Relaxed structures: Au5Ag

In Au5Ag, every Au atom was replaced by Cu or Cd. Each began in the structure of Au5Ag, and the atoms and the lattice relaxed within its symmetry.

Au5Ag (P-6m2), relaxed in vdW-DF-cx (VASP):
{"group": "P-6m2", "cell": {"a": 2.869, "c": 14.371}, "sites": [["Ag", "1a", 0, 0, 0], ["Au", "1d", "1/3", "2/3", 0.5], ["Au", "2g", 0, 0, 0.3327], ["Au", "2h", "1/3", "2/3", 0.1642]]}

Au5Ag (P-6m2), relaxed in mBEEF (VASP):
{"group": "P-6m2", "cell": {"a": 2.856, "c": 14.467}, "sites": [["Ag", "1a", 0, 0, 0], ["Au", "1d", "1/3", "2/3", 0.5], ["Au", "2g", 0, 0, 0.3335], ["Au", "2h", "1/3", "2/3", 0.1652]]}

Au5Ag (P-6m2), relaxed in r2SCAN+rVV10 (our DFT code):
{"group": "P-6m2", "cell": {"a": 2.872, "c": 14.425}, "sites": [["Ag", "1a", 0, 0, 0], ["Au", "1d", "1/3", "2/3", 0.5], ["Au", "2g", 0, 0, 0.3328], ["Au", "2h", "1/3", "2/3", 0.1641]]}

Au5Ag (P-6m2), relaxed in HSE06 (our DFT code):
{"group": "P-6m2", "cell": {"a": 2.921, "c": 14.325}, "sites": [["Ag", "1a", 0, 0, 0], ["Au", "1d", "1/3", "2/3", 0.5], ["Au", "2g", 0, 0, 0.3335], ["Au", "2h", "1/3", "2/3", 0.1654]]}

Au5Ag (P-6m2), relaxed in HISS (our DFT code):
{"group": "P-6m2", "cell": {"a": 2.92, "c": 14.304}, "sites": [["Ag", "1a", 0, 0, 0], ["Au", "1d", "1/3", "2/3", 0.5], ["Au", "2g", 0, 0, 0.3336], ["Au", "2h", "1/3", "2/3", 0.1656]]}

Au5Ag (P-6m2), relaxed in vdW-DF (SIESTA):
{"group": "P-6m2", "cell": {"a": 2.993, "c": 14.925}, "sites": [["Ag", "1a", 0, 0, 0], ["Au", "1d", "1/3", "2/3", 0.5], ["Au", "2g", 0, 0, 0.333], ["Au", "2h", "1/3", "2/3", 0.1647]]}

Cu5Ag (P-6m2), relaxed in PBEsol (our DFT code):
{"group": "P-6m2", "cell": {"a": 2.614, "c": 12.554}, "sites": [["Ag", "1a", 0, 0, 0], ["Cu", "1d", "1/3", "2/3", 0.5], ["Cu", "2g", 0, 0, 0.34], ["Cu", "2h", "1/3", "2/3", 0.1811]]}

Cu5Ag (P-6m2), relaxed in vdW-DF-cx (VASP):
{"group": "P-6m2", "cell": {"a": 2.626, "c": 12.605}, "sites": [["Ag", "1a", 0, 0, 0], ["Cu", "1d", "1/3", "2/3", 0.5], ["Cu", "2g", 0, 0, 0.3398], ["Cu", "2h", "1/3", "2/3", 0.1807]]}

Cu5Ag (P-6m2), relaxed in r2SCAN+rVV10 (our DFT code):
{"group": "P-6m2", "cell": {"a": 2.615, "c": 12.563}, "sites": [["Ag", "1a", 0, 0, 0], ["Cu", "1d", "1/3", "2/3", 0.5], ["Cu", "2g", 0, 0, 0.3403], ["Cu", "2h", "1/3", "2/3", 0.1819]]}

Cu5Ag (P-6m2), relaxed in HSE06 (our DFT code):
{"group": "P-6m2", "cell": {"a": 2.651, "c": 12.944}, "sites": [["Ag", "1a", 0, 0, 0], ["Cu", "1d", "1/3", "2/3", 0.5], ["Cu", "2g", 0, 0, 0.3393], ["Cu", "2h", "1/3", "2/3", 0.1797]]}

Cu5Ag (P-6m2), relaxed in HISS (our DFT code):
{"group": "P-6m2", "cell": {"a": 2.651, "c": 12.932}, "sites": [["Ag", "1a", 0, 0, 0], ["Cu", "1d", "1/3", "2/3", 0.5], ["Cu", "2g", 0, 0, 0.3393], ["Cu", "2h", "1/3", "2/3", 0.1796]]}

Cu5Ag (P-6m2), relaxed in vdW-DF (SIESTA):
{"group": "P-6m2", "cell": {"a": 2.723, "c": 13.047}, "sites": [["Ag", "1a", 0, 0, 0], ["Cu", "1d", "1/3", "2/3", 0.5], ["Cu", "2g", 0, 0, 0.3403], ["Cu", "2h", "1/3", "2/3", 0.1817]]}

Cd5Ag (P-6m2), relaxed in PBEsol (our DFT code) (doubtful: two programs disagree under PBEsol):
{"group": "P-6m2", "cell": {"a": 3.092, "c": 14.291}, "sites": [["Ag", "1a", 0, 0, 0], ["Cd", "1d", "1/3", "2/3", 0.5], ["Cd", "2g", 0, 0, 0.3286], ["Cd", "2h", "1/3", "2/3", 0.1574]]}

Cd5Ag (P-6m2), relaxed in vdW-DF-cx (VASP):
{"group": "P-6m2", "cell": {"a": 3.085, "c": 14.553}, "sites": [["Ag", "1a", 0, 0, 0], ["Cd", "1d", "1/3", "2/3", 0.5], ["Cd", "2g", 0, 0, 0.3281], ["Cd", "2h", "1/3", "2/3", 0.1565]]}

Cd5Ag (P-6m2), relaxed in mBEEF (VASP):
{"group": "P-6m2", "cell": {"a": 3.142, "c": 14.417}, "sites": [["Ag", "1a", 0, 0, 0], ["Cd", "1d", "1/3", "2/3", 0.5], ["Cd", "2g", 0, 0, 0.3287], ["Cd", "2h", "1/3", "2/3", 0.1577]]}

Cd5Ag (P-6m2), relaxed in r2SCAN+rVV10 (our DFT code):
{"group": "P-6m2", "cell": {"a": 3.104, "c": 14.341}, "sites": [["Ag", "1a", 0, 0, 0], ["Cd", "1d", "1/3", "2/3", 0.5], ["Cd", "2g", 0, 0, 0.3288], ["Cd", "2h", "1/3", "2/3", 0.1576]]}

Cd5Ag (P-6m2), relaxed in HSE06 (our DFT code):
{"group": "P-6m2", "cell": {"a": 3.158, "c": 14.495}, "sites": [["Ag", "1a", 0, 0, 0], ["Cd", "1d", "1/3", "2/3", 0.5], ["Cd", "2g", 0, 0, 0.3296], ["Cd", "2h", "1/3", "2/3", 0.1581]]}

Cd5Ag (P-6m2), relaxed in HISS (our DFT code):
{"group": "P-6m2", "cell": {"a": 3.142, "c": 14.462}, "sites": [["Ag", "1a", 0, 0, 0], ["Cd", "1d", "1/3", "2/3", 0.5], ["Cd", "2g", 0, 0, 0.3299], ["Cd", "2h", "1/3", "2/3", 0.1586]]}

Cd5Ag (P-6m2), relaxed in vdW-DF (SIESTA):
{"group": "P-6m2", "cell": {"a": 3.178, "c": 15.674}, "sites": [["Ag", "1a", 0, 0, 0], ["Cd", "1d", "1/3", "2/3", 0.5], ["Cd", "2g", 0, 0, 0.326], ["Cd", "2h", "1/3", "2/3", 0.1542]]}

Cd5Ag (P-6m2), held on the lattice of Au5Ag, relaxed in r2SCAN (our DFT code):
{"group": "P-6m2", "cell": {"a": 2.888, "c": 14.524}, "sites": [["Ag", "1a", 0, 0, 0], ["Cd", "1d", "1/3", "2/3", 0.5], ["Cd", "2g", 0, 0, 0.3289], ["Cd", "2h", "1/3", "2/3", 0.1582]]}

Cd5Ag (P-6m2), held on the lattice of Au5Ag, relaxed in PBEsol (our DFT code):
{"group": "P-6m2", "cell": {"a": 2.861, "c": 14.346}, "sites": [["Ag", "1a", 0, 0, 0], ["Cd", "1d", "1/3", "2/3", 0.5], ["Cd", "2g", 0, 0, 0.3291], ["Cd", "2h", "1/3", "2/3", 0.1586]]}

Cd5Ag (P-6m2), held on the lattice of Au5Ag, relaxed in vdW-DF-cx (VASP):
{"group": "P-6m2", "cell": {"a": 2.869, "c": 14.371}, "sites": [["Ag", "1a", 0, 0, 0], ["Cd", "1d", "1/3", "2/3", 0.5], ["Cd", "2g", 0, 0, 0.3292], ["Cd", "2h", "1/3", "2/3", 0.1587]]}

Cd5Ag (P-6m2), held on the lattice of Au5Ag, relaxed in r2SCAN+rVV10 (our DFT code):
{"group": "P-6m2", "cell": {"a": 2.872, "c": 14.423}, "sites": [["Ag", "1a", 0, 0, 0], ["Cd", "1d", "1/3", "2/3", 0.5], ["Cd", "2g", 0, 0, 0.3291], ["Cd", "2h", "1/3", "2/3", 0.1586]]}

Cd5Ag (P-6m2), held on the lattice of Au5Ag, relaxed in HSE06 (our DFT code):
{"group": "P-6m2", "cell": {"a": 2.921, "c": 14.328}, "sites": [["Ag", "1a", 0, 0, 0], ["Cd", "1d", "1/3", "2/3", 0.5], ["Cd", "2g", 0, 0, 0.3299], ["Cd", "2h", "1/3", "2/3", 0.1592]]}

Cd5Ag (P-6m2), held on the lattice of Au5Ag, relaxed in HISS (our DFT code):
{"group": "P-6m2", "cell": {"a": 2.92, "c": 14.305}, "sites": [["Ag", "1a", 0, 0, 0], ["Cd", "1d", "1/3", "2/3", 0.5], ["Cd", "2g", 0, 0, 0.3302], ["Cd", "2h", "1/3", "2/3", 0.1595]]}

Cd5Ag (P-6m2), held on the lattice of Au5Ag, relaxed in vdW-DF (SIESTA):
{"group": "P-6m2", "cell": {"a": 2.993, "c": 14.921}, "sites": [["Ag", "1a", 0, 0, 0], ["Cd", "1d", "1/3", "2/3", 0.5], ["Cd", "2g", 0, 0, 0.3289], ["Cd", "2h", "1/3", "2/3", 0.1582]]}
